Relaxed structures from a DFT study of Zr on Sc's site in Sc2O3 (Ia-3)

They can include metastable forms and reference structures, such as a clean host or a free molecule. Learned potentials proposed many of the starting structures, and made any amorphous part.

A periodic cell (O48Sc31Zr, charge +1), relaxed in r2SCAN:
80
Lattice="0 0 -9.8336 0 9.8336 0 9.8336 0 0" pbc="T T T"
Sc 2.476 2.828 -9.822
Sc 2.489 7.706 -9.832
O 3.524 1.291 -8.899
O 6.309 3.63 -8.899
O 1.39 6.213 -8.893
O 8.444 8.553 -8.92
O 8.916 1.388 -8.555
O 0.934 3.525 -8.544
O 5.849 6.309 -8.548
O 3.97 8.437 -8.547
O 6.213 0.942 -8.444
O 3.627 3.983 -8.441
O 8.541 5.863 -8.443
O 1.278 8.915 -8.448
Sc 4.916 2.463 -7.726
Sc 9.828 7.344 -7.71
Sc 2.828 0.01 -7.361
Sc 2.109 4.918 -7.372
Sc 7.018 4.921 -7.372
Sc 7.706 0.003 -7.347
Sc 0.011 2.476 -7.007
Sc 4.912 7.369 -7.024
O 1.292 0.934 -6.311
O 8.544 3.983 -6.313
O 3.625 5.856 -6.309
O 6.203 8.896 -6.313
O 3.982 1.392 -6.209
O 5.854 3.526 -6.21
O 0.935 6.311 -6.206
O 8.89 8.441 -6.216
O 8.437 1.291 -5.866
O 1.392 3.628 -5.854
O 6.306 6.207 -5.856
O 3.523 8.545 -5.855
Sc 4.916 -0.001 -4.918
Sc 9.832 0 -4.921
Sc 2.463 2.11 -4.919
Sc 7.368 2.813 -4.923
Sc 4.915 4.916 -4.919
Sc 9.832 4.917 -4.92
Sc 2.464 7.021 -4.915
Sc 7.369 7.723 -4.921
O 6.309 1.289 -3.984
O 3.523 3.626 -3.982
O 8.438 6.205 -3.985
O 1.393 8.543 -3.974
O 0.941 1.392 -3.621
O 8.897 3.522 -3.633
O 3.978 6.307 -3.628
O 5.851 8.439 -3.63
O 3.628 0.936 -3.526
O 6.207 3.977 -3.528
O 1.287 5.85 -3.526
O 8.541 8.898 -3.527
Sc 4.918 2.464 -2.816
Sc 9.821 7.357 -2.83
Sc 2.813 4.913 -2.467
Sc 7.722 4.914 -2.466
Sc 2.124 9.828 -2.492
Sc 7.005 9.822 -2.478
Sc 0.003 2.49 -2.128
Sc 4.915 7.37 -2.113
O 8.552 0.918 -1.39
O 1.29 3.969 -1.398
O 6.205 5.85 -1.397
O 3.618 8.891 -1.394
O 5.86 1.396 -1.292
O 3.98 3.523 -1.29
O 8.895 6.308 -1.294
O 0.916 8.446 -1.283
O 1.388 1.281 -0.917
O 8.44 3.619 -0.945
O 3.521 6.203 -0.939
O 6.308 8.542 -0.94
Zr -0.001 0.001 -0.003
Sc 4.916 -0.001 -0.002
Sc 7.342 2.126 -0.007
Sc -0.001 4.915 -0.003
Sc 4.915 4.917 -0.003
Sc 7.356 7.006 -0.014

A periodic cell (O48Sc31Zr, charge -1), relaxed in r2SCAN:
80
Lattice="0 0 -9.8336 0 9.8336 0 9.8336 0 0" pbc="T T T"
Zr 0.172 0.17 -9.673
Sc 2.347 2.731 -9.707
O 3.657 1.308 -8.987
O 6.302 3.639 -8.908
O 1.393 6.207 -8.918
O 8.473 8.585 -8.879
O 5.844 6.324 -8.555
O 3.968 8.46 -8.566
O 6.206 0.925 -8.453
O 8.777 1.439 -8.547
O 0.86 3.653 -8.538
O 8.528 5.877 -8.46
O 3.605 3.964 -8.433
O 1.299 8.775 -8.405
Sc 4.932 2.459 -7.748
Sc 9.815 7.344 -7.712
Sc 2.735 0.141 -7.495
Sc 7.694 0 -7.361
Sc 2.096 4.928 -7.387
Sc 7.031 4.92 -7.379
Sc 0.14 2.349 -7.111
Sc 4.882 7.396 -7.036
O 8.546 3.999 -6.322
O 3.623 5.858 -6.316
O 6.195 8.889 -6.319
O 1.307 0.859 -6.188
O 3.968 1.413 -6.24
O 5.86 3.529 -6.221
O 0.938 6.3 -6.205
O 8.873 8.423 -6.194
O 8.461 1.277 -5.879
O 1.415 3.604 -5.878
O 6.299 6.211 -5.863
O 3.525 8.544 -5.846
Sc 4.899 0 -4.951
Sc 7.4 2.808 -4.963
Sc 2.46 2.096 -4.915
Sc 0 4.892 -4.947
Sc 4.914 4.913 -4.933
Sc 2.467 7.029 -4.926
Sc 7.369 7.713 -4.917
Sc 9.822 9.822 -4.9
O 6.326 1.289 -4.003
O 3.531 3.623 -3.986
O 8.452 6.205 -3.987
O 1.386 8.525 -3.97
O 0.928 1.393 -3.638
O 8.893 3.525 -3.65
O 3.983 6.296 -3.633
O 5.859 8.45 -3.64
O 3.64 0.938 -3.544
O 6.213 3.982 -3.547
O 1.291 5.843 -3.522
O 8.545 8.876 -3.506
Sc 4.923 2.465 -2.816
Sc 0.013 7.373 -2.795
Sc 7.051 0.012 -2.472
Sc 7.716 4.929 -2.476
Sc 2.133 9.814 -2.502
Sc 2.808 4.881 -2.448
Sc 0 2.483 -2.149
Sc 4.929 7.368 -2.131
O 8.584 0.965 -1.373
O 1.278 3.967 -1.386
O 6.206 5.858 -1.394
O 3.65 8.872 -1.425
O 5.877 1.385 -1.318
O 3.999 3.522 -1.301
O 8.879 6.339 -1.299
O 0.968 8.471 -1.262
O 1.44 1.294 -1.071
O 8.423 3.649 -0.973
O 3.526 6.194 -0.955
O 6.341 8.544 -0.97
Sc 7.346 2.133 -0.03
Sc 4.894 4.898 -0.012
Sc 9.823 4.942 -0.022
Sc 7.375 7.05 0
Sc 2.485 7.695 -0.012
Sc 4.943 9.82 -0.024

A periodic cell (O48Sc31Zr, atomic moments summing to 0.7 μB), relaxed in r2SCAN:
80
Lattice="0 0 -9.8336 0 9.8336 0 9.8336 0 0" pbc="T T T"
Sc 2.426 2.786 -9.806
Zr 0.1 0.097 -9.74
O 3.562 1.286 -8.932
O 6.299 3.631 -8.902
O 1.391 6.186 -8.905
O 8.456 8.567 -8.879
O 0.91 3.558 -8.552
O 5.853 6.31 -8.553
O 3.974 8.438 -8.56
O 6.189 0.931 -8.45
O 8.802 1.43 -8.542
O 8.534 5.856 -8.451
O 3.617 3.965 -8.446
O 1.299 8.799 -8.408
Sc 4.917 2.453 -7.734
Sc 9.817 7.337 -7.709
Sc 2.788 0.033 -7.413
Sc 2.105 4.913 -7.384
Sc 7.024 4.912 -7.378
Sc 7.689 9.831 -7.361
Sc 0.034 2.425 -7.051
Sc 4.903 7.373 -7.034
O 1.288 0.907 -6.279
O 8.548 3.974 -6.321
O 3.626 5.852 -6.317
O 6.194 8.884 -6.313
O 3.969 1.392 -6.223
O 5.854 3.521 -6.214
O 0.937 6.297 -6.206
O 8.877 8.428 -6.201
O 8.44 1.277 -5.867
O 1.395 3.614 -5.872
O 6.307 6.202 -5.861
O 3.519 8.546 -5.865
Sc 2.455 2.103 -4.924
Sc 7.376 2.803 -4.938
Sc 0 4.906 -4.929
Sc 4.915 4.912 -4.927
Sc 2.462 7.021 -4.926
Sc 7.371 7.715 -4.915
Sc 4.911 9.829 -4.931
Sc 9.828 9.822 -4.919
O 6.313 1.284 -3.989
O 3.524 3.623 -3.987
O 8.449 6.206 -3.981
O 1.389 8.53 -3.983
O 0.934 1.389 -3.651
O 8.888 3.525 -3.647
O 3.98 6.302 -3.635
O 5.859 8.446 -3.632
O 3.634 0.936 -3.541
O 6.205 3.977 -3.534
O 1.288 5.849 -3.528
O 8.548 8.886 -3.518
Sc 4.917 2.459 -2.818
Sc 0.004 7.373 -2.801
Sc 7.04 0 -2.465
Sc 2.804 4.899 -2.465
Sc 7.719 4.923 -2.468
Sc 2.13 9.815 -2.503
Sc 0 2.478 -2.152
Sc 4.925 7.369 -2.123
O 8.569 0.96 -1.384
O 1.28 3.971 -1.399
O 6.208 5.856 -1.392
O 3.638 8.874 -1.411
O 5.858 1.386 -1.307
O 3.977 3.516 -1.293
O 8.891 6.32 -1.293
O 0.963 8.455 -1.271
O 1.433 1.296 -1.039
O 8.43 3.636 -0.964
O 3.528 6.19 -0.953
O 6.324 8.544 -0.952
Sc 7.34 2.129 -0.023
Sc 4.91 4.909 -0.007
Sc 9.824 4.918 -0.012
Sc 7.377 7.036 -0.004
Sc 2.481 7.685 -0.007
Sc 4.921 9.824 -0.017

A periodic cell (O48Sc31Zr, charge +1), relaxed in r2SCAN:
80
Lattice="0 0 -9.8336 0 9.8336 0 9.8336 0 0" pbc="T T T"
O 3.511 1.271 -8.879
O 6.312 3.634 -8.897
O 1.386 6.215 -8.895
O 8.444 8.542 -8.898
O 8.893 1.392 -8.549
O 0.933 3.529 -8.546
O 5.85 6.313 -8.548
O 3.967 8.44 -8.543
O 6.198 0.938 -8.444
O 3.627 3.972 -8.445
O 8.541 5.856 -8.442
O 1.295 8.914 -8.431
Sc 4.94 2.487 -7.733
Sc 9.816 7.359 -7.725
Zr 2.822 0.003 -7.38
Sc 2.106 4.918 -7.376
Sc 7.026 4.92 -7.377
Sc 7.726 9.831 -7.377
Sc 9.816 2.474 -7.03
Sc 4.941 7.348 -7.023
O 1.296 0.919 -6.323
O 8.541 3.98 -6.316
O 3.627 5.864 -6.307
O 6.197 8.893 -6.311
O 3.969 1.393 -6.213
O 5.851 3.522 -6.21
O 0.934 6.308 -6.207
O 8.895 8.44 -6.205
O 8.443 1.291 -5.857
O 1.387 3.619 -5.858
O 6.312 6.202 -5.855
O 3.507 8.563 -5.879
Sc 4.946 0.006 -4.888
Sc 2.45 2.125 -4.891
Sc 7.378 2.813 -4.917
Sc 4.917 4.917 -4.913
Sc 9.829 4.915 -4.917
Sc 2.442 7.008 -4.906
Sc 7.379 7.721 -4.918
Sc 9.811 9.829 -4.901
O 6.313 1.289 -3.981
O 3.521 3.628 -3.98
O 8.44 6.205 -3.982
O 1.395 8.546 -3.985
O 0.938 1.396 -3.631
O 8.896 3.523 -3.631
O 3.976 6.31 -3.631
O 5.853 8.443 -3.631
O 3.63 0.94 -3.528
O 6.205 3.976 -3.527
O 1.289 5.85 -3.526
O 8.544 8.896 -3.524
Sc 4.919 2.465 -2.809
Sc 9.832 7.369 -2.812
Sc 2.108 0 -2.46
Sc 7.03 0.001 -2.461
Sc 2.812 4.916 -2.46
Sc 7.725 4.915 -2.461
Sc 9.83 2.466 -2.109
Sc 4.919 7.368 -2.113
O 8.543 0.941 -1.397
O 1.29 3.98 -1.395
O 6.204 5.854 -1.396
O 3.631 8.894 -1.393
O 5.853 1.391 -1.291
O 3.976 3.52 -1.29
O 8.895 6.309 -1.292
O 0.937 8.439 -1.29
O 1.393 1.29 -0.934
O 8.44 3.628 -0.939
O 3.521 6.206 -0.942
O 6.313 8.546 -0.943
Sc 9.813 0.006 -0.021
Sc 7.377 2.113 -0.002
Sc 2.443 2.828 -0.013
Sc 4.916 4.917 -0.009
Sc 9.829 4.919 -0.005
Sc 7.377 7.021 -0.007
Sc 2.45 7.709 -0.033
Sc 4.945 9.829 -0.031

A periodic cell (O48Sc31Zr, charge -1), relaxed in r2SCAN:
80
Lattice="0 0 -9.8336 0 9.8336 0 9.8336 0 0" pbc="T T T"
Sc 4.896 0.003 -9.829
Sc 9.819 4.943 -9.821
Sc 7.4 7.023 -9.806
O 3.485 1.263 -8.901
O 6.283 3.618 -8.899
O 1.404 6.232 -8.9
O 8.46 8.553 -8.899
O 8.87 1.407 -8.576
O 0.924 3.529 -8.561
O 1.305 9.017 -8.623
O 3.612 3.961 -8.453
O 5.848 6.303 -8.544
O 3.947 8.412 -8.502
O 6.183 0.935 -8.445
O 8.531 5.829 -8.45
Sc 4.881 2.437 -7.731
Sc 0.162 7.5 -7.649
Sc 2.08 4.902 -7.386
Sc 7.03 4.907 -7.388
Sc 7.713 9.827 -7.388
Zr 2.71 9.64 -7.228
Sc 9.796 2.476 -7.044
Sc 4.956 7.338 -7.002
O 1.284 1.027 -6.352
O 8.515 3.955 -6.307
O 3.603 5.856 -6.337
O 6.214 8.9 -6.311
O 3.946 1.341 -6.2
O 5.824 3.496 -6.211
O 0.829 6.158 -6.233
O 8.816 8.416 -6.214
O 8.441 1.273 -5.889
O 1.38 3.612 -5.854
O 6.307 6.186 -5.855
O 3.687 8.524 -5.748
Sc 2.328 7.099 -5.087
Sc 0.091 9.724 -5.025
Sc 4.976 0.023 -4.883
Sc 2.449 2.133 -4.9
Sc 7.367 2.787 -4.933
Sc 4.888 4.931 -4.915
Sc 9.815 4.882 -4.906
Sc 7.378 7.715 -4.91
O 3.515 3.633 -3.979
O 8.418 6.183 -3.97
O 6.338 1.294 -3.946
O 1.412 8.543 -3.913
O 0.956 1.393 -3.657
O 8.857 3.498 -3.628
O 1.274 5.859 -3.558
O 3.994 6.304 -3.634
O 5.873 8.447 -3.614
O 3.645 0.956 -3.512
O 6.19 3.978 -3.53
O 8.555 8.872 -3.537
Sc 4.918 2.468 -2.798
Sc 9.828 7.366 -2.816
Sc 2.105 0.011 -2.469
Sc 2.795 4.949 -2.493
Sc 7.707 4.912 -2.455
Sc 7.042 9.814 -2.456
Sc 0.001 2.467 -2.138
Sc 4.913 7.364 -2.124
O 8.525 0.97 -1.43
O 1.281 3.992 -1.409
O 6.199 5.852 -1.381
O 3.627 8.895 -1.392
O 5.836 1.384 -1.281
O 3.968 3.533 -1.297
O 8.886 6.312 -1.292
O 0.918 8.437 -1.315
O 1.371 1.304 -0.975
O 3.52 6.208 -0.951
O 8.433 3.634 -0.941
O 6.307 8.543 -0.923
Sc 9.788 0.01 -0.063
Sc 2.44 7.729 -0.051
Sc 7.359 2.121 -0.011
Sc 2.442 2.797 -0.014
Sc 4.901 4.916 -0.003

A periodic cell (O96Sc63Zr, charge +1), relaxed in r2SCAN:
160
Lattice="-9.8336 -9.8336 0 -9.8336 0 -9.8336 0 -9.8336 -9.8336" pbc="T T T"
O -11.219 -11.111 -18.749
O -13.812 -13.357 -18.382
O -16.042 -15.688 -18.275
Sc -12.646 -14.75 -17.205
Sc -11.959 -9.831 -17.177
Sc -14.756 -12.294 -16.859
Sc -9.822 -7.359 -16.84
O -16.042 -13.81 -16.144
O -10.778 -11.229 -16.052
O -13.462 -10.769 -16.144
O -8.544 -8.898 -16.15
O -15.688 -18.275 -16.041
O -13.811 -16.145 -16.041
O -18.276 -16.042 -15.687
O -13.361 -13.46 -15.689
O -11.229 -8.544 -15.701
Sc -12.294 -16.859 -14.754
Sc -14.752 -14.752 -14.752
Sc -17.206 -12.646 -14.749
Sc -12.295 -11.946 -14.746
Sc -9.832 -9.838 -14.748
Sc -7.373 -7.728 -14.745
O -13.356 -18.382 -13.811
O -16.145 -16.041 -13.81
O -11.229 -13.464 -13.813
O -8.442 -11.123 -13.813
O -13.356 -8.544 -13.815
O -10.769 -16.144 -13.462
O -15.689 -13.36 -13.46
O -13.814 -11.23 -13.464
O -8.897 -8.444 -13.466
O -10.773 -6.31 -13.463
O -13.46 -15.689 -13.36
O -18.382 -13.812 -13.355
O -8.544 -13.816 -13.355
O -11.123 -10.773 -13.362
O -6.204 -8.894 -13.356
Sc -14.749 -17.206 -12.645
Sc -9.833 -12.293 -12.642
Sc -16.859 -14.755 -12.294
Sc -11.945 -14.746 -12.294
Sc -12.643 -9.833 -12.293
Sc -7.725 -9.835 -12.29
Sc -2.826 -9.846 -12.307
Sc -11.939 -4.921 -12.293
Sc -9.831 -17.177 -11.959
Sc -14.746 -12.295 -11.945
Sc -4.921 -12.294 -11.938
Sc -9.832 -7.377 -11.942
O -11.112 -18.749 -11.218
O -8.544 -15.702 -11.229
O -13.464 -13.813 -11.229
O -16.053 -10.777 -11.229
O -6.2 -10.77 -11.223
O -11.123 -8.893 -11.227
O -8.544 -5.854 -11.224
O -10.773 -13.361 -11.122
O -18.75 -11.219 -11.111
O -8.894 -11.228 -11.123
O -13.813 -8.443 -11.122
O -3.965 -8.438 -11.122
O -5.851 -6.31 -11.123
O -10.769 -3.516 -11.122
O -11.229 -16.053 -10.777
O -16.145 -13.462 -10.768
O -6.311 -13.463 -10.772
O -13.362 -11.123 -10.773
O -3.517 -11.123 -10.769
O -8.439 -8.544 -10.773
O -11.223 -6.2 -10.769
Sc -7.359 -16.84 -9.822
Sc -9.838 -14.749 -9.832
Sc -12.293 -12.643 -9.831
Sc -17.177 -11.959 -9.83
Sc -7.377 -11.942 -9.832
Sc -14.749 -9.832 -9.837
Sc -9.834 -9.834 -9.833
Sc -4.918 -9.835 -9.829
Sc -12.29 -7.725 -9.834
Sc -2.49 -7.708 -9.836
Sc -7.374 -7.024 -9.834
Sc -9.829 -4.918 -9.834
Sc -4.917 -4.917 -9.833
Sc -12.307 -2.827 -9.844
O -8.444 -13.467 -8.896
O -11.228 -11.123 -8.893
O -16.151 -8.544 -8.897
O -6.305 -8.544 -8.893
O -13.357 -6.204 -8.894
O -3.523 -6.205 -8.898
O -8.438 -3.614 -8.889
O -0.917 -8.448 -8.555
O -8.898 -16.151 -8.544
O -13.816 -13.357 -8.543
O -15.703 -11.228 -8.544
O -5.854 -11.224 -8.544
O -10.773 -8.439 -8.543
O -8.894 -6.306 -8.544
O -11.123 -13.814 -8.441
O -8.544 -10.773 -8.439
O -13.467 -8.897 -8.443
O -3.614 -8.889 -8.437
O -6.203 -5.853 -8.437
O -11.123 -3.965 -8.438
O -8.555 -0.918 -8.449
Sc -9.835 -12.29 -7.724
Sc -14.746 -7.373 -7.728
Sc -4.921 -7.372 -7.721
Sc -9.836 -2.49 -7.707
Sc -7.728 -14.746 -7.373
Sc -16.841 -9.821 -7.359
Sc -11.942 -9.832 -7.376
Sc -7.025 -9.834 -7.373
Sc -7.722 -4.921 -7.372
Sc -2.809 -4.912 -7.372
Sc -9.834 -7.374 -7.023
Sc -4.918 -2.461 -7.021
O -13.464 -10.773 -6.31
O -8.544 -8.894 -6.304
O -11.123 -5.851 -6.311
O -1.285 -5.855 -6.311
O -6.207 -3.978 -6.306
O -8.894 -13.357 -6.203
O -10.77 -11.223 -6.2
O -5.853 -8.437 -6.202
O -3.978 -6.307 -6.206
O -8.898 -3.523 -6.204
O -6.311 -11.123 -5.851
O -11.225 -8.544 -5.852
O -8.438 -6.203 -5.853
O -3.522 -3.626 -5.856
O -6.311 -1.285 -5.855
Sc -12.294 -11.939 -4.921
Sc -9.835 -9.829 -4.918
Sc -4.917 -9.833 -4.916
Sc -7.372 -7.721 -4.92
Sc -2.461 -7.021 -4.917
Sc -9.834 -4.917 -4.916
Sc -4.915 -4.915 -4.914
Sc 0 -4.917 -4.916
Sc -7.373 -2.808 -4.911
Sc -4.917 0 -4.916
O -8.438 -11.123 -3.965
O -6.307 -6.207 -3.977
O -1.391 -3.625 -3.979
O -8.889 -8.438 -3.614
O -5.856 -3.522 -3.625
O -3.98 -1.392 -3.625
O -11.123 -10.769 -3.517
O -6.205 -8.898 -3.522
O -3.625 -5.857 -3.522
Sc -9.845 -12.307 -2.826
Sc -4.912 -7.373 -2.807
Sc -7.708 -9.837 -2.489
Sc -7.021 -4.917 -2.461
O -3.625 -3.979 -1.391
O -5.855 -6.311 -1.285
O -8.448 -8.555 -0.917
Sc -4.917 -4.917 0.001
Zr 0 0.001 0

A periodic cell (O96Sc63Zr, charge -1), relaxed in r2SCAN:
160
Lattice="-9.8336 -9.8336 0 -9.8336 0 -9.8336 0 -9.8336 -9.8336" pbc="T T T"
Zr -19.51 -19.51 -19.51
O -11.204 -11.093 -18.699
O -13.815 -13.352 -18.377
O -16.058 -15.697 -18.25
Sc -12.652 -14.748 -17.213
Sc -11.981 -9.835 -17.184
Sc -14.76 -12.297 -16.856
Sc -9.701 -7.481 -16.927
O -15.697 -18.25 -16.058
O -16.042 -13.804 -16.14
O -13.479 -10.779 -16.139
O -13.804 -16.14 -16.041
O -10.793 -11.244 -16.019
O -8.527 -8.971 -16.009
O -18.25 -16.058 -15.697
O -13.363 -13.464 -15.686
O -11.214 -8.561 -15.696
Sc -12.297 -16.856 -14.759
Sc -14.758 -14.757 -14.757
Sc -17.213 -12.652 -14.748
Sc -12.298 -11.949 -14.741
Sc -9.848 -9.843 -14.72
Sc -7.379 -7.742 -14.734
O -13.352 -18.377 -13.814
O -16.14 -16.042 -13.804
O -11.226 -13.466 -13.82
O -8.442 -11.132 -13.787
O -13.35 -8.545 -13.825
O -10.779 -16.139 -13.479
O -15.686 -13.363 -13.464
O -13.821 -11.226 -13.466
O -10.766 -6.31 -13.458
O -13.464 -15.686 -13.363
O -18.377 -13.815 -13.352
O -6.203 -8.899 -13.354
O -8.903 -8.444 -13.423
O -8.545 -13.825 -13.349
O -11.132 -10.794 -13.333
Sc -14.748 -17.213 -12.652
Sc -9.828 -12.299 -12.64
Sc -16.856 -14.759 -12.297
Sc -11.95 -14.741 -12.298
Sc -12.64 -9.828 -12.299
Sc -7.728 -9.836 -12.285
Sc -2.791 -9.827 -12.287
Sc -11.939 -4.911 -12.294
Sc -9.835 -17.183 -11.981
Sc -14.741 -12.298 -11.949
Sc -4.911 -12.294 -11.939
Sc -9.832 -7.374 -11.932
O -11.094 -18.698 -11.203
O -8.561 -15.696 -11.214
O -13.467 -13.821 -11.226
O -16.019 -10.793 -11.244
O -6.199 -10.771 -11.228
O -11.115 -8.894 -11.226
O -8.541 -5.856 -11.223
O -10.794 -13.333 -11.132
O -18.699 -11.204 -11.094
O -8.894 -11.226 -11.115
O -13.787 -8.442 -11.132
O -3.982 -8.445 -11.131
O -5.849 -6.318 -11.12
O -10.766 -3.512 -11.112
O -11.244 -16.019 -10.793
O -16.14 -13.478 -10.779
O -6.31 -13.458 -10.766
O -13.333 -11.132 -10.795
O -3.512 -11.112 -10.766
O -8.436 -8.545 -10.759
O -11.228 -6.2 -10.771
Sc -2.491 -7.702 -9.852
Sc -9.844 -14.72 -9.848
Sc -12.299 -12.64 -9.827
Sc -17.184 -11.981 -9.835
Sc -7.374 -11.932 -9.832
Sc -14.721 -9.848 -9.844
Sc -9.832 -9.831 -9.831
Sc -4.92 -9.832 -9.833
Sc -12.285 -7.728 -9.836
Sc -7.374 -7.023 -9.832
Sc -9.833 -4.92 -9.832
Sc -4.914 -4.916 -9.825
Sc -12.287 -2.791 -9.826
Sc -7.482 -16.928 -9.701
O -16.009 -8.526 -8.971
O -8.445 -13.422 -8.902
O -11.227 -11.115 -8.894
O -6.318 -8.544 -8.896
O -13.354 -6.203 -8.899
O -3.533 -6.198 -8.893
O -8.437 -3.664 -8.899
O -15.696 -11.214 -8.562
O -8.971 -16.009 -8.527
O -13.825 -13.35 -8.545
O -5.856 -11.224 -8.542
O -10.759 -8.436 -8.544
O -1.063 -8.403 -8.537
O -8.896 -6.318 -8.544
O -11.133 -13.787 -8.441
O -8.545 -10.759 -8.436
O -13.423 -8.903 -8.444
O -3.665 -8.9 -8.436
O -6.208 -5.855 -8.438
O -11.131 -3.982 -8.444
O -8.537 -1.063 -8.404
Sc -9.836 -12.285 -7.728
Sc -14.735 -7.379 -7.743
Sc -4.921 -7.371 -7.722
Sc -9.852 -2.491 -7.702
Sc -16.927 -9.701 -7.481
Sc -7.743 -14.735 -7.379
Sc -11.933 -9.832 -7.373
Sc -7.023 -9.831 -7.373
Sc -7.722 -4.921 -7.371
Sc -2.796 -4.917 -7.363
Sc -9.832 -7.374 -7.023
Sc -4.941 -2.43 -7.026
O -13.458 -10.766 -6.31
O -8.544 -8.896 -6.318
O -11.12 -5.848 -6.319
O -1.287 -5.848 -6.311
O -6.205 -3.978 -6.309
O -8.899 -13.354 -6.203
O -10.771 -11.228 -6.199
O -5.856 -8.438 -6.207
O -3.978 -6.309 -6.205
O -8.893 -3.532 -6.198
O -11.224 -8.541 -5.856
O -8.438 -6.208 -5.856
O -3.526 -3.619 -5.851
O -6.319 -11.12 -5.849
O -6.311 -1.287 -5.848
Sc -12.294 -11.939 -4.912
Sc -9.832 -9.833 -4.92
Sc -4.917 -9.825 -4.913
Sc -7.371 -7.722 -4.92
Sc -2.431 -7.026 -4.94
Sc -9.826 -4.913 -4.916
Sc -4.913 -4.913 -4.913
Sc -0.004 -4.942 -4.939
Sc -7.363 -2.796 -4.916
Sc -4.939 -0.004 -4.942
O -8.445 -11.131 -3.982
O -6.31 -6.205 -3.978
O -1.385 -3.623 -3.972
O -8.9 -8.437 -3.665
O -5.851 -3.526 -3.619
O -3.973 -1.385 -3.623
O -11.112 -10.766 -3.512
O -6.199 -8.893 -3.532
O -3.619 -5.852 -3.526
Sc -9.827 -12.287 -2.791
Sc -4.916 -7.363 -2.796
Sc -7.703 -9.852 -2.491
Sc -7.026 -4.94 -2.43
O -3.623 -3.973 -1.385
O -5.848 -6.311 -1.286
O -8.404 -8.537 -1.063
Sc -4.942 -4.939 -0.004
